Relaxed structures: Pd5Al3

In Pd5Al3, one Al atom in 12 (8-fold site) was replaced by Li or Ni. All runs used one cell of 32 atoms, in which the atoms and the lattice relaxed.

Pd5Al3 (Pbam), relaxed in r2SCAN+rVV10:
{"group": "Pbam", "cell": {"a": 5.356, "b": 10.49, "c": 4.031}, "sites": [["Al", "2c", 0, 0.5, 0], ["Al", "4h", 0.1649, 0.8581, 0.5], ["Pd", "2a", 0, 0, 0], ["Pd", "4g", 0.095, 0.2672, 0], ["Pd", "4h", 0.1877, 0.6063, 0.5]]}

Li substituting for Al (8-fold site) in Pd5Al3 (Pbam), 1 in 12, relaxed in r2SCAN:
{"group": "C2/m", "cell": {"a": 10.735, "b": 8.053, "c": 10.497, "beta": 90.16}, "sites": [["Al", "2d", 0, 0.5, 0.5], ["Al", "4i", 0.25, 0, 0.0003], ["Al", "8j", 0.0828, 0.2492, 0.8571], ["Al", "8j", 0.1653, 0.2458, 0.3618], ["Li", "2c", 0, 0, 0.5], ["Pd", "2a", 0, 0, 0], ["Pd", "2b", 0, 0.5, 0], ["Pd", "4i", 0.0466, 0, 0.2653], ["Pd", "4i", 0.0475, 0.5, 0.2666], ["Pd", "4i", 0.2033, 0, 0.7657], ["Pd", "4i", 0.2037, 0.5, 0.766], ["Pd", "4i", 0.2472, 0.5, 0.4979], ["Pd", "8j", 0.0941, 0.2495, 0.608], ["Pd", "8j", 0.1559, 0.2504, 0.1067]]}

Li substituting for Al (8-fold site) in Pd5Al3 (Pbam), 1 in 12, relaxed in PBEsol:
{"group": "C2/m", "cell": {"a": 10.696, "b": 7.989, "c": 10.484, "beta": 90.14}, "sites": [["Al", "2d", 0, 0.5, 0.5], ["Al", "4i", 0.2499, 0, 0.0003], ["Al", "8j", 0.0841, 0.2493, 0.8564], ["Al", "8j", 0.1636, 0.2453, 0.3614], ["Li", "2c", 0, 0, 0.5], ["Pd", "2a", 0, 0, 0], ["Pd", "2b", 0, 0.5, 0], ["Pd", "4i", 0.0428, 0, 0.2634], ["Pd", "4i", 0.0439, 0.5, 0.2649], ["Pd", "4i", 0.207, 0, 0.7639], ["Pd", "4i", 0.2074, 0.5, 0.764], ["Pd", "4i", 0.2472, 0.5, 0.4977], ["Pd", "8j", 0.0953, 0.2493, 0.608], ["Pd", "8j", 0.1549, 0.2504, 0.1068]]}

Li substituting for Al (8-fold site) in Pd5Al3 (Pbam), 1 in 12, relaxed in r2SCAN+rVV10:
{"group": "C2/m", "cell": {"a": 10.701, "b": 8.027, "c": 10.462, "beta": 90.18}, "sites": [["Al", "2d", 0, 0.5, 0.5], ["Al", "4i", 0.25, 0, 0.0003], ["Al", "8j", 0.0832, 0.2492, 0.8572], ["Al", "8j", 0.165, 0.246, 0.3619], ["Li", "2c", 0, 0, 0.5], ["Pd", "2a", 0, 0, 0], ["Pd", "2b", 0, 0.5, 0], ["Pd", "4i", 0.0462, 0, 0.2653], ["Pd", "4i", 0.047, 0.5, 0.2662], ["Pd", "4i", 0.2038, 0, 0.7653], ["Pd", "4i", 0.2041, 0.5, 0.7655], ["Pd", "4i", 0.2475, 0.5, 0.4981], ["Pd", "8j", 0.0941, 0.2493, 0.6079], ["Pd", "8j", 0.1558, 0.2503, 0.1069]]}

Li substituting for Al (8-fold site) in Pd5Al3 (Pbam), 1 in 12, relaxed in HSE06:
{"group": "C2/m", "cell": {"a": 10.755, "b": 8.033, "c": 10.509, "beta": 90.14}, "sites": [["Al", "2d", 0, 0.5, 0.5], ["Al", "4i", 0.25, 0, 0.0004], ["Al", "8j", 0.0793, 0.249, 0.8547], ["Al", "8j", 0.1684, 0.2452, 0.36], ["Li", "2c", 0, 0, 0.5], ["Pd", "2a", 0, 0, 0], ["Pd", "2b", 0, 0.5, 0], ["Pd", "4i", 0.0486, 0, 0.2664], ["Pd", "4i", 0.0495, 0.5, 0.2683], ["Pd", "4i", 0.2015, 0, 0.7675], ["Pd", "4i", 0.2018, 0.5, 0.7678], ["Pd", "4i", 0.2468, 0.5, 0.4976], ["Pd", "8j", 0.0936, 0.2498, 0.6071], ["Pd", "8j", 0.1565, 0.2505, 0.1057]]}

Ni substituting for Al (8-fold site) in Pd5Al3 (Pbam), 1 in 12, relaxed in r2SCAN:
{"group": "C2/m", "cell": {"a": 10.747, "b": 7.997, "c": 10.554, "beta": 90.65}, "sites": [["Al", "2d", 0, 0.5, 0.5], ["Al", "4i", 0.2498, 0.5, 0.0017], ["Al", "8j", 0.0861, 0.2501, 0.1417], ["Al", "8j", 0.1572, 0.238, 0.6344], ["Ni", "2c", 0, 0, 0.5], ["Pd", "2a", 0, 0, 0], ["Pd", "2b", 0, 0.5, 0], ["Pd", "4i", 0.0392, 0, 0.7393], ["Pd", "4i", 0.0435, 0.5, 0.7337], ["Pd", "4i", 0.2088, 0, 0.2317], ["Pd", "4i", 0.209, 0.5, 0.2364], ["Pd", "4i", 0.245, 0.5, 0.5069], ["Pd", "8j", 0.0992, 0.2496, 0.389], ["Pd", "8j", 0.1538, 0.2502, 0.893]]}

Ni substituting for Al (8-fold site) in Pd5Al3 (Pbam), 1 in 12, relaxed in PBEsol:
{"group": "C2/m", "cell": {"a": 10.709, "b": 7.936, "c": 10.536, "beta": 90.79}, "sites": [["Al", "2d", 0, 0.5, 0.5], ["Al", "4i", 0.2499, 0.5, 0.0015], ["Al", "8j", 0.0874, 0.2501, 0.1423], ["Al", "8j", 0.1554, 0.2376, 0.6345], ["Ni", "2c", 0, 0, 0.5], ["Pd", "2a", 0, 0, 0], ["Pd", "2b", 0, 0.5, 0], ["Pd", "4i", 0.0358, 0, 0.7406], ["Pd", "4i", 0.0401, 0.5, 0.7353], ["Pd", "4i", 0.2122, 0.5, 0.2379], ["Pd", "4i", 0.2123, 0, 0.2337], ["Pd", "4i", 0.2451, 0.5, 0.5067], ["Pd", "8j", 0.1006, 0.2494, 0.3886], ["Pd", "8j", 0.1528, 0.2502, 0.8927]]}

Ni substituting for Al (8-fold site) in Pd5Al3 (Pbam), 1 in 12, relaxed in r2SCAN+rVV10:
{"group": "C2/m", "cell": {"a": 10.711, "b": 7.972, "c": 10.52, "beta": 90.67}, "sites": [["Al", "2d", 0, 0.5, 0.5], ["Al", "4i", 0.2498, 0.5, 0.0016], ["Al", "8j", 0.0864, 0.2501, 0.1416], ["Al", "8j", 0.157, 0.2383, 0.6344], ["Ni", "2c", 0, 0, 0.5], ["Pd", "2a", 0, 0, 0], ["Pd", "2b", 0, 0.5, 0], ["Pd", "4i", 0.0389, 0, 0.7394], ["Pd", "4i", 0.043, 0.5, 0.7341], ["Pd", "4i", 0.2092, 0, 0.2323], ["Pd", "4i", 0.2093, 0.5, 0.2367], ["Pd", "4i", 0.2453, 0.5, 0.5066], ["Pd", "8j", 0.0993, 0.2495, 0.3889], ["Pd", "8j", 0.1537, 0.2502, 0.8928]]}

Ni substituting for Al (8-fold site) in Pd5Al3 (Pbam), 1 in 12, relaxed in HSE06:
{"group": "C2/m", "cell": {"a": 10.763, "b": 7.987, "c": 10.552, "beta": 90.75}, "sites": [["Al", "2d", 0, 0.5, 0.5], ["Al", "4i", 0.2499, 0.5, 0.0017], ["Al", "8j", 0.0829, 0.25, 0.144], ["Al", "8j", 0.1593, 0.2361, 0.6351], ["Ni", "2c", 0, 0, 0.5], ["Pd", "2a", 0, 0, 0], ["Pd", "2b", 0, 0.5, 0], ["Pd", "4i", 0.0412, 0, 0.739], ["Pd", "4i", 0.0456, 0.5, 0.7323], ["Pd", "4i", 0.2068, 0, 0.2301], ["Pd", "4i", 0.2071, 0.5, 0.2348], ["Pd", "4i", 0.2441, 0.5, 0.5077], ["Pd", "8j", 0.0989, 0.2502, 0.3894], ["Pd", "8j", 0.1545, 0.2504, 0.8939]]}
